Relaxed structures: WNbS2Se2

The amount of As in WNbS2Se2 was varied, by putting it in place of one Se atom in cells of 24 and 12 atoms. In each cell the atoms and the lattice relaxed.

As substituting for Se in WNbS2Se2 (P-6m2), 12.5% As, relaxed in PBE+D3(BJ) (GPAW):
{"group": "P3m1", "cell": {"a": 6.493, "c": 12.503}, "sites": [["As", "1a", 0, 0, 0.3494], ["Nb", "1b", "1/3", "2/3", 0.4966], ["Nb", "3d", 0.3263, 0.1631, 0.5025], ["S", "1b", "1/3", "2/3", 0.1239], ["S", "1b", "1/3", "2/3", 0.877], ["S", "3d", 0.3327, 0.1664, 0.1237], ["S", "3d", 0.3337, 0.1668, 0.8768], ["Se", "1a", 0, 0, 0.644], ["Se", "3d", 0.5004, 0.0009, 0.3595], ["Se", "3d", 0.5004, 0.0009, 0.6402], ["W", "1a", 0, 0, 0], ["W", "3d", 0, 0.5, 0.0004]]}

As substituting for Se in WNbS2Se2 (P-6m2), 25% As, relaxed in PBE+D3(BJ) (GPAW):
12
Lattice="3.2121 0 0 -1.606 2.7818 0 0 0 25.4394" pbc="T T T"
S 0 1.855 1.432
As 1.606 0.927 4.423
Nb 0 1.855 6.492
Se 1.606 0.927 8.261
S 0 1.855 11.268
W 1.606 0.927 12.823
S 0 1.855 14.378
Se 1.606 0.927 17.306
Nb 0 1.855 19.069
Se 1.606 0.927 20.831
S 0 1.855 23.76
W 1.606 0.927 25.314
